Relaxed structures: Cd5SSe4

Films of Cd5SSe4 with (100) faces were cut to different thicknesses. Each has the bulk's composition, and bare surfaces. Indices refer to the conventional cell of the ordered crystal (Immm). On the cubic axes of the simpler crystal in which S and Se aren't told apart, (100) is of the type {110}. The in-plane lattice was held at the bulk's, and all atoms relaxed.

The (100) surface of Cd5SSe4 (Immm), 3.9 Å film, relaxed in r2SCAN (VASP):
20
Lattice="19.9675 0 0 0 5.649 0 0 0 14.9734" pbc="T T F"
Se 7.503 0 4.886
Se 12.465 0 4.886
Cd 7.618 2.824 5.521
Cd 12.349 2.824 5.521
Cd 9.984 0 5.705
S 9.984 2.824 6.28
Se 3.553 0 7.097
Se 16.414 0 7.097
Cd 6.15 0 7.157
Cd 13.817 0 7.157
Cd 3.834 2.824 7.816
Cd 16.134 2.824 7.816
Se 6.431 2.824 7.877
Se 13.537 2.824 7.877
S 0 0 8.693
Cd 0 2.824 9.269
Cd 2.366 0 9.453
Cd 17.602 0 9.453
Se 2.481 2.824 10.087
Se 17.486 2.824 10.087

The (100) surface of Cd5SSe4 (Immm), 3.9 Å film, relaxed in PBEsol (Quantum ESPRESSO):
20
Lattice="19.7927 0 0 0 5.598 0 0 0 14.9734" pbc="T T F"
Se 7.45 0 4.911
Se 12.343 0 4.911
Cd 7.558 2.799 5.525
Cd 12.234 2.799 5.525
Cd 9.896 0 5.763
S 9.896 2.799 6.333
Se 3.519 0 7.105
Se 16.274 0 7.105
Cd 6.101 0 7.162
Cd 13.692 0 7.162
Cd 3.796 2.799 7.811
Cd 15.997 2.799 7.811
Se 6.377 2.799 7.868
Se 13.416 2.799 7.868
S 0 0 8.64
Cd 0 2.799 9.21
Cd 2.338 0 9.448
Cd 17.455 0 9.448
Se 2.447 2.799 10.063
Se 17.346 2.799 10.063

The (100) surface of Cd5SSe4 (Immm), 5.9 Å film, relaxed in r2SCAN (VASP):
30
Lattice="19.9675 0 0 0 5.649 0 0 0 16.9467" pbc="T T F"
Se 3.967 0 6.468
Se 7.995 0 6.476
Se 11.973 0 6.476
Se 16.001 0 6.468
S 0 0 6.571
Cd 0 2.824 6.647
Cd 4.02 2.824 6.568
Cd 15.947 2.824 6.568
Cd 8.064 2.824 6.653
Cd 11.903 2.824 6.653
Cd 1.914 0 8.473
Cd 5.963 0 8.473
Cd 9.984 0 8.473
Cd 14.005 0 8.473
Cd 18.053 0 8.473
Se 2.03 2.824 8.473
Se 6.016 2.824 8.473
S 9.984 2.824 8.473
Se 13.951 2.824 8.473
Se 17.938 2.824 8.473
Cd 0 2.824 10.3
Cd 8.064 2.824 10.294
Cd 11.903 2.824 10.294
S 0 0 10.376
Cd 4.02 2.824 10.379
Cd 15.947 2.824 10.379
Se 3.967 0 10.479
Se 7.995 0 10.471
Se 11.973 0 10.471
Se 16.001 0 10.479

The (100) surface of Cd5SSe4 (Immm), 5.9 Å film, relaxed in PBEsol (Quantum ESPRESSO):
30
Lattice="19.7927 0 0 0 5.598 0 0 0 16.9467" pbc="T T F"
Se 3.94 0 6.496
Se 7.927 0 6.501
Se 11.866 0 6.501
Se 15.853 0 6.496
S 0 0 6.596
Cd 3.993 2.799 6.572
Cd 15.8 2.799 6.572
Cd 0 2.799 6.666
Cd 7.998 2.799 6.664
Cd 11.795 2.799 6.664
Cd 1.902 0 8.473
Cd 5.916 0 8.473
Cd 9.896 0 8.473
Cd 13.877 0 8.473
Cd 17.891 0 8.473
Se 2.022 2.799 8.473
Se 5.963 2.799 8.473
S 9.896 2.799 8.473
Se 13.829 2.799 8.473
Se 17.77 2.799 8.473
Cd 0 2.799 10.28
Cd 7.998 2.799 10.283
Cd 11.795 2.799 10.283
S 0 0 10.351
Se 7.927 0 10.445
Se 11.866 0 10.445
Cd 3.993 2.799 10.375
Cd 15.8 2.799 10.375
Se 3.94 0 10.45
Se 15.853 0 10.45

The (100) surface of Cd5SSe4 (Immm), 7.9 Å film, relaxed in r2SCAN (VASP):
40
Lattice="19.9675 0 0 0 5.649 0 0 0 18.9201" pbc="T T F"
Se 3.943 0 6.267
Se 16.025 0 6.267
S 0 0 6.416
Se 8.018 0 6.353
Se 11.95 0 6.353
Cd 0 2.824 6.754
Cd 4.003 2.824 6.757
Cd 15.964 2.824 6.757
Cd 8.064 2.824 6.88
Cd 11.904 2.824 6.88
Cd 5.949 0 8.041
Cd 14.019 0 8.041
Cd 1.944 0 8.074
Cd 18.023 0 8.074
Cd 9.984 0 8.192
Se 1.99 2.824 8.504
Se 5.986 2.824 8.532
S 9.984 2.824 8.548
Se 13.981 2.824 8.532
Se 17.977 2.824 8.504
S 0 0 10.372
Se 3.997 0 10.388
Se 7.994 0 10.416
Se 11.974 0 10.416
Se 15.97 0 10.388
Cd 0 2.824 10.728
Cd 8.04 2.824 10.846
Cd 11.928 2.824 10.846
Cd 4.035 2.824 10.879
Cd 15.933 2.824 10.879
Cd 1.92 0 12.04
Cd 18.047 0 12.04
Cd 5.981 0 12.164
Cd 9.984 0 12.166
Cd 13.987 0 12.164
S 9.984 2.824 12.504
Se 1.966 2.824 12.567
Se 18.001 2.824 12.567
Se 6.041 2.824 12.654
Se 13.926 2.824 12.654

The (100) surface of Cd5SSe4 (Immm), 7.9 Å film, relaxed in PBEsol (Quantum ESPRESSO):
40
Lattice="19.7927 0 0 0 5.598 0 0 0 18.9201" pbc="T T F"
Se 3.907 0 6.323
Se 15.886 0 6.323
Se 7.947 0 6.395
Se 11.846 0 6.395
S 0 0 6.471
Cd 0 2.799 6.787
Cd 3.97 2.799 6.78
Cd 15.823 2.799 6.78
Cd 7.995 2.799 6.901
Cd 11.798 2.799 6.901
Cd 1.926 0 8.125
Cd 5.9 0 8.087
Cd 13.892 0 8.087
Cd 17.867 0 8.125
Cd 9.896 0 8.223
Se 1.978 2.799 8.541
Se 17.814 2.799 8.541
Se 5.936 2.799 8.563
S 9.896 2.799 8.575
Se 13.857 2.799 8.563
S 0 0 10.345
Se 3.96 0 10.357
Se 7.918 0 10.379
Se 11.875 0 10.379
Se 15.833 0 10.357
Cd 0 2.799 10.697
Cd 3.996 2.799 10.833
Cd 7.971 2.799 10.795
Cd 11.822 2.799 10.795
Cd 15.797 2.799 10.833
Cd 1.902 0 12.019
Cd 17.891 0 12.019
Cd 5.927 0 12.14
Cd 9.896 0 12.133
Cd 13.866 0 12.14
S 9.896 2.799 12.449
Se 1.95 2.799 12.525
Se 17.843 2.799 12.525
Se 5.989 2.799 12.597
Se 13.803 2.799 12.597
